Relaxed structures: Ta2V3Co

One point defect at a time was put into Ta2V3Co: V vacancy; Co-on-V antisite; N interstitial. The perfect cell has 24 atoms. Its lattice was held, and the atoms relaxed.

Ta2V3Co (R-3m), relaxed in PBEsol:
{"group": "R-3m", "cell": {"a": 4.884, "c": 12.212}, "sites": [["Co", "3a", 0, 0, 0], ["Ta", "6c", 0, 0, 0.3725], ["V", "9d", 0, 0.5, 0.5]]}

A neutral V vacancy in Ta2V3Co (R-3m), 24-atom cell, relaxed in r2SCAN:
{"group": "C2/m", "cell": {"a": 9.943, "b": 9.85, "c": 6.998, "beta": 90.76}, "sites": [["Co", "4h", 0, 0.2528, 0.5], ["Co", "4i", 0.2488, 0.5, 0.995], ["Ta", "4i", 0.1257, 0, 0.6268], ["Ta", "4i", 0.1284, 0.5, 0.615], ["Ta", "8j", 0.1311, 0.25, 0.8687], ["V", "2a", 0, 0, 0], ["V", "4f", 0.25, 0.25, 0.5], ["V", "8j", 0.1213, 0.3816, 0.2321], ["V", "8j", 0.1221, 0.1296, 0.2528]]}

A neutral V vacancy in Ta2V3Co (R-3m), 24-atom cell, relaxed in PBEsol:
{"group": "C2/m", "cell": {"a": 9.904, "b": 9.768, "c": 6.955, "beta": 91.11}, "sites": [["Co", "4h", 0, 0.2531, 0.5], ["Co", "4i", 0.2485, 0.5, 0.9944], ["Ta", "4i", 0.1255, 0, 0.6269], ["Ta", "4i", 0.128, 0.5, 0.6154], ["Ta", "8j", 0.1313, 0.2499, 0.8687], ["V", "2a", 0, 0, 0], ["V", "4f", 0.25, 0.25, 0.5], ["V", "8j", 0.1204, 0.3817, 0.2319], ["V", "8j", 0.1222, 0.1297, 0.2528]]}

A neutral Co-on-V antisite in Ta2V3Co (R-3m), 24-atom cell, relaxed in r2SCAN:
{"group": "C2/m", "cell": {"a": 9.943, "b": 9.85, "c": 6.998, "beta": 90.76}, "sites": [["Co", "2b", 0, 0.5, 0], ["Co", "4h", 0, 0.2517, 0.5], ["Co", "4i", 0.2489, 0, 0.0029], ["Ta", "4i", 0.124, 0, 0.6269], ["Ta", "4i", 0.1254, 0.5, 0.6239], ["Ta", "8j", 0.1277, 0.2535, 0.8733], ["V", "2a", 0, 0, 0], ["V", "4f", 0.25, 0.25, 0.5], ["V", "8j", 0.1235, 0.1284, 0.2522], ["V", "8j", 0.125, 0.3799, 0.2438]]}

A neutral Co-on-V antisite in Ta2V3Co (R-3m), 24-atom cell, relaxed in PBEsol:
{"group": "C2/m", "cell": {"a": 9.904, "b": 9.768, "c": 6.955, "beta": 91.11}, "sites": [["Co", "2b", 0, 0.5, 0], ["Co", "4h", 0, 0.2517, 0.5], ["Co", "4i", 0.2495, 0, 0.0023], ["Ta", "4i", 0.1235, 0, 0.6273], ["Ta", "4i", 0.1248, 0.5, 0.625], ["Ta", "8j", 0.1276, 0.2533, 0.8733], ["V", "2a", 0, 0, 0], ["V", "4f", 0.25, 0.25, 0.5], ["V", "8j", 0.1239, 0.1279, 0.2521], ["V", "8j", 0.125, 0.3792, 0.2447]]}

A neutral N interstitial in Ta2V3Co (R-3m), 24-atom cell, relaxed in r2SCAN:
{"group": "R-3m", "cell": {"a": 9.85, "c": 12.234}, "sites": [["Co", "3a", 0, 0, 0], ["Co", "9e", 0, 0.5, 0], ["N", "3b", 0, 0, 0.5], ["Ta", "6c", 0, 0, 0.3406], ["Ta", "18h", 0.0031, 0.5016, 0.3782], ["V", "18g", 0, 0.2394, 0.5], ["V", "18h", 0.0875, 0.175, 0.1572]]}

A neutral N interstitial in Ta2V3Co (R-3m), 24-atom cell, relaxed in PBEsol:
{"group": "R-3m", "cell": {"a": 9.768, "c": 12.212}, "sites": [["Co", "3a", 0, 0, 0], ["Co", "9e", 0, 0.5, 0], ["N", "3b", 0, 0, 0.5], ["Ta", "6c", 0, 0, 0.3404], ["Ta", "18h", 0.0026, 0.5013, 0.3778], ["V", "18g", 0, 0.2388, 0.5], ["V", "18h", 0.0875, 0.1749, 0.1574]]}
